Relaxed structures: RuSi

In RuSi, one Ru atom in 16 was replaced by Sc or Ta. All runs used one cell of 32 atoms, in which the atoms and the lattice relaxed.

Sc substituting for Ru in RuSi (P213), 1 in 16, relaxed in r2SCAN:
{"group": "R3", "cell": {"a": 13.314, "c": 8.256}, "sites": [["Ru", "9b", 0.002, 0.1275, 0.1263], ["Ru", "9b", 0.0023, 0.4973, 0.6211], ["Ru", "9b", 0.0071, 0.6304, 0.1308], ["Ru", "9b", 0.04, 0.2047, 0.4611], ["Ru", "9b", 0.1777, 0.4643, 0.4624], ["Sc", "3a", 0, 0, 0.5962], ["Si", "3a", 0, 0, 0.9153], ["Si", "9b", 0.0536, 0.3534, 0.6939], ["Si", "9b", 0.0591, 0.8526, 0.7089], ["Si", "9b", 0.1414, 0.6941, 0.6948], ["Si", "9b", 0.1446, 0.1201, 0.3481], ["Si", "9b", 0.1676, 0.3358, 0.2488]]}

Sc substituting for Ru in RuSi (P213), 1 in 16, relaxed in PBEsol:
{"group": "R3", "cell": {"a": 13.271, "c": 8.221}, "sites": [["Ru", "9b", 0.0021, 0.4973, 0.6198], ["Ru", "9b", 0.0029, 0.1281, 0.1266], ["Ru", "9b", 0.008, 0.6309, 0.1315], ["Ru", "9b", 0.0393, 0.2051, 0.4617], ["Ru", "9b", 0.1784, 0.4646, 0.4626], ["Sc", "3a", 0, 0, 0.5964], ["Si", "3a", 0, 0, 0.9142], ["Si", "9b", 0.0531, 0.3529, 0.6941], ["Si", "9b", 0.058, 0.8523, 0.7082], ["Si", "9b", 0.1417, 0.6941, 0.6952], ["Si", "9b", 0.1439, 0.1199, 0.3488], ["Si", "9b", 0.1675, 0.3355, 0.2482]]}

Sc substituting for Ru in RuSi (P213), 1 in 16, relaxed in r2SCAN+rVV10:
{"group": "R3", "cell": {"a": 13.283, "c": 8.236}, "sites": [["Ru", "9b", 0.0023, 0.4974, 0.6204], ["Ru", "9b", 0.0025, 0.1278, 0.1265], ["Ru", "9b", 0.0076, 0.6306, 0.1311], ["Ru", "9b", 0.0396, 0.2048, 0.4613], ["Ru", "9b", 0.178, 0.4644, 0.4626], ["Sc", "3a", 0, 0, 0.5962], ["Si", "3a", 0, 0, 0.9148], ["Si", "9b", 0.0533, 0.3531, 0.694], ["Si", "9b", 0.0588, 0.8524, 0.7088], ["Si", "9b", 0.1416, 0.6943, 0.6951], ["Si", "9b", 0.1444, 0.1202, 0.3481], ["Si", "9b", 0.1675, 0.3357, 0.2484]]}

Ta substituting for Ru in RuSi (P213), 1 in 16, relaxed in r2SCAN:
{"group": "R3", "cell": {"a": 13.309, "c": 8.237}, "sites": [["Ru", "9b", 0.0034, 0.1276, 0.126], ["Ru", "9b", 0.0076, 0.6301, 0.1321], ["Ru", "9b", 0.0397, 0.2055, 0.4626], ["Ru", "9b", 0.1633, 0.3336, 0.953], ["Ru", "9b", 0.1747, 0.4627, 0.4581], ["Si", "3a", 0, 0, 0.9151], ["Si", "9b", 0.0544, 0.3552, 0.6932], ["Si", "9b", 0.0593, 0.8505, 0.7054], ["Si", "9b", 0.1385, 0.1145, 0.3515], ["Si", "9b", 0.1413, 0.6937, 0.6953], ["Si", "9b", 0.166, 0.8327, 0.2469], ["Ta", "3a", 0, 0, 0.6126]]}

Ta substituting for Ru in RuSi (P213), 1 in 16, relaxed in PBEsol:
{"group": "R3", "cell": {"a": 13.267, "c": 8.208}, "sites": [["Ru", "9b", 0.0043, 0.1282, 0.1262], ["Ru", "9b", 0.0088, 0.6307, 0.1328], ["Ru", "9b", 0.039, 0.2059, 0.4633], ["Ru", "9b", 0.1632, 0.3336, 0.9515], ["Ru", "9b", 0.1759, 0.4636, 0.4583], ["Si", "3a", 0, 0, 0.9149], ["Si", "9b", 0.0539, 0.3547, 0.6933], ["Si", "9b", 0.0582, 0.85, 0.7055], ["Si", "9b", 0.1385, 0.115, 0.3517], ["Si", "9b", 0.1416, 0.6936, 0.6956], ["Si", "9b", 0.1661, 0.8327, 0.2464], ["Ta", "3a", 0, 0, 0.6114]]}

Ta substituting for Ru in RuSi (P213), 1 in 16, relaxed in r2SCAN+rVV10:
{"group": "R3", "cell": {"a": 13.277, "c": 8.217}, "sites": [["Ru", "9b", 0.0039, 0.1279, 0.1261], ["Ru", "9b", 0.0082, 0.6303, 0.1323], ["Ru", "9b", 0.0393, 0.2057, 0.4628], ["Ru", "9b", 0.1634, 0.3336, 0.9522], ["Ru", "9b", 0.1752, 0.463, 0.4584], ["Si", "3a", 0, 0, 0.915], ["Si", "9b", 0.0542, 0.355, 0.6934], ["Si", "9b", 0.0591, 0.8503, 0.7054], ["Si", "9b", 0.1384, 0.1146, 0.3516], ["Si", "9b", 0.1415, 0.6939, 0.6954], ["Si", "9b", 0.1661, 0.8328, 0.2466], ["Ta", "3a", 0, 0, 0.6125]]}
